Relaxed structures: Ag3In

In Ag3In, one In atom in 8 was replaced by Zn or Cd. All runs used one cell of 32 atoms, in which the atoms and the lattice relaxed.

Zn substituting for In in Ag3In (Pm-3m), 1 in 8, relaxed in PBEsol (Quantum ESPRESSO):
{"group": "Pm-3m", "cell": {"a": 8.243}, "sites": [["Ag", "12i", 0, 0.2461, 0.2461], ["Ag", "12j", 0.2494, 0.2494, 0.5], ["In", "1b", 0.5, 0.5, 0.5], ["In", "3c", 0, 0.5, 0.5], ["In", "3d", 0, 0, 0.5], ["Zn", "1a", 0, 0, 0]]}

Cd substituting for In in Ag3In (Pm-3m), 1 in 8, relaxed in PBEsol (Quantum ESPRESSO):
{"group": "Pm-3m", "cell": {"a": 8.268}, "sites": [["Ag", "12i", 0, 0.2496, 0.2496], ["Ag", "12j", 0.25, 0.25, 0.5], ["Cd", "1a", 0, 0, 0], ["In", "1b", 0.5, 0.5, 0.5], ["In", "3c", 0, 0.5, 0.5], ["In", "3d", 0, 0, 0.5]]}
